Tetragonal ErMn9Cd2 from first principles

The starting structure is that of NdNi9In2 (P4/mbm), with Nd replaced by Er, Ni replaced by Mn, and In replaced by Cd.

Method
VASP relaxed the atoms and the lattice in PBE, with PBE PAW potentials (Mn_pv, Cd, Er_3), a 520 eV cutoff, Gaussian smearing of 0.1 eV and 3×3×5 k-points along the computed cell's own vectors. The spins are collinear and spin–orbit coupling is left out, so no moment has an orbital part. An atom's moment is the part within a sphere round it, so the atoms' moments needn't add up to the cell's. In a test, such moments on V to Ni lay typically 0.2 to 0.4 μB from measured ordered moments.

Computing times, on virtual CPUs of a shared server
Method | k-points | Work | Runs | Total CPU time
PBE (VASP) | 3×3×5 | 1 cell of 24 atoms, relaxed | 5 | 14 h
A total includes any relaxation, mostly from another method's geometry, and further runs for band edges, spin states, other properties or references, whose cells and meshes can differ.

The 4f electrons of Er are frozen in the core, as in Er³⁺, so no computed moment includes theirs. By Hund's rules the free ion has 9 μB, from spin and orbit together, and a crystal's field can lower that. The PBE formation energy is against the pure elements, each relaxed by the same method, and has no fitted corrections. In a test on known compounds, such values lay typically 0.05 eV per atom from measured enthalpies, and over 0.18 in one case of ten.

Structure
The crystal is tetragonal, P4/mbm (No. 127), with a = 8.433 Å, c = 5.017 Å. These and the sites are of the conventional cell, and the computed one has 24 atoms.

Element | Site | Position | Spin moment in PBE, without the 4f electrons of Er (μB)
Mn | 8k | 0.3211, 0.1789, 0.2526 | −2.33
Mn | 8j | 0.0650, 0.2166, 1/2 | 2.61
Mn | 2c | 0, 1/2, 1/2 | −0.85
Cd | 4g | 0.1197, 0.3803, 0 | 0.00
Er | 2a | 0, 0, 0 | 0.01

Results
Net spin moment of the 24-atom cell, without the 4f electrons of Er: PBE gives 0.54 μB
Formation energy: PBE gives 0.160 eV/atom
Volume: PBE gives 14.86 Å³ per atom

In PBE the state given has antiparallel spins that don't cancel, and no gap or one of under 0.1 eV. Its spins started with sizes of 4 μB on Mn. The crystal was relaxed from a start with parallel spins. No other order was tried, so the true one is left open. The relaxation kept the symmetry of the atoms and their starting spins. Any distortions of under 0.02 Å were then averaged out.

As the formation energy is positive, the crystal is unstable against its elements in this method.